Relaxed structures: HfZrS4

One point defect at a time was put into HfZrS4: S vacancy (site 3 of 4); S vacancy (site 4 of 4); S interstitial. The perfect cell has 36 atoms. Its lattice was held, and the atoms relaxed.

HfZrS4 (P-3m1), relaxed in PBE+D3(BJ) (GPAW):
{"group": "P-3m1", "cell": {"a": 3.619, "c": 22.922}, "sites": [["Hf", "2c", 0, 0, 0.1254], ["S", "2d", "1/3", "2/3", 0.1888], ["S", "2d", "1/3", "2/3", 0.4393], ["S", "2d", "1/3", "2/3", 0.6885], ["S", "2d", "1/3", "2/3", 0.938], ["Zr", "2c", 0, 0, 0.3754]]}

A neutral S vacancy (site 3 of 4) in HfZrS4 (P-3m1), 36-atom cell, spin-polarized, relaxed in PBE+D3(BJ) (GPAW):
{"group": "P31m", "cell": {"a": 6.268, "c": 22.922}, "sites": [["Hf", "3c", 0, 0.6663, 0.9996], ["Hf", "3c", 0, 0.6667, 0.2502], ["S", "1a", 0, 0, 0.1868], ["S", "1a", 0, 0, 0.4364], ["S", "1a", 0, 0, 0.9362], ["S", "2b", "1/3", "2/3", 0.1868], ["S", "2b", "1/3", "2/3", 0.4363], ["S", "2b", "1/3", "2/3", 0.6836], ["S", "2b", "1/3", "2/3", 0.9357], ["S", "3c", 0, 0.3001, 0.8125], ["S", "3c", 0, 0.3327, 0.5646], ["S", "3c", 0, 0.3332, 0.0627], ["S", "3c", 0, 0.3333, 0.3135], ["Zr", "3c", 0, 0.6157, 0.7533], ["Zr", "3c", 0, 0.6665, 0.5001]]}

A neutral S vacancy (site 4 of 4) in HfZrS4 (P-3m1), 36-atom cell, spin-polarized, relaxed in PBE+D3(BJ) (GPAW):
{"group": "P31m", "cell": {"a": 6.268, "c": 22.922}, "sites": [["Hf", "3c", 0, 0.6146, 0.0034], ["Hf", "3c", 0, 0.6663, 0.25], ["S", "1a", 0, 0, 0.1865], ["S", "1a", 0, 0, 0.4362], ["S", "1a", 0, 0, 0.6861], ["S", "2b", "1/3", "2/3", 0.186], ["S", "2b", "1/3", "2/3", 0.4362], ["S", "2b", "1/3", "2/3", 0.686], ["S", "2b", "1/3", "2/3", 0.9341], ["S", "3c", 0, 0.2982, 0.0617], ["S", "3c", 0, 0.3327, 0.8144], ["S", "3c", 0, 0.3333, 0.313], ["S", "3c", 0, 0.3333, 0.5642], ["Zr", "3c", 0, 0.6665, 0.7497], ["Zr", "3c", 0, 0.6667, 0.5003]]}

A neutral S interstitial in HfZrS4 (P-3m1), 36-atom cell, relaxed in PBE+D3(BJ) (GPAW):
37
Lattice="0 6.2679 0 -5.4281 -3.1339 0 0 0 22.9218" pbc="T T T"
S -1.818 0.804 1.291
S -3.632 3.915 1.276
S -0.004 3.915 1.275
S -2.841 -0.935 4.051
S -0.76 5.334 4.052
S -3.574 2.241 4.501
S -0.028 2.241 4.501
Hf -1.801 3.573 5.633
Hf -5.341 -2.807 6.088
Hf -3.689 0.327 6.086
S -1.801 1.343 7.301
S -3.482 -1.848 7.39
S -0.12 4.419 7.39
S -5.427 -0.969 10.086
S -1.807 -0.968 10.09
S -3.615 2.165 10.086
Zr -5.424 -3.059 11.546
Zr -3.618 0.075 11.546
Zr -1.807 3.207 11.548
S -3.616 -2.018 13.005
S -5.426 1.115 13.005
S -1.807 1.114 13.005
S -3.622 2.005 15.686
S -0.003 2.005 15.686
S -1.813 5.139 15.686
Zr -3.622 -0.086 17.146
Zr -1.813 3.048 17.146
Zr -0.003 6.182 17.146
S -1.813 0.956 18.604
S -3.622 4.09 18.604
S -0.004 4.09 18.604
S -3.628 1.836 21.311
S -0.007 1.836 21.311
S -1.818 4.977 21.311
Hf -3.626 -0.253 22.76
Hf -1.818 2.881 22.752
Hf -0.01 6.015 22.76
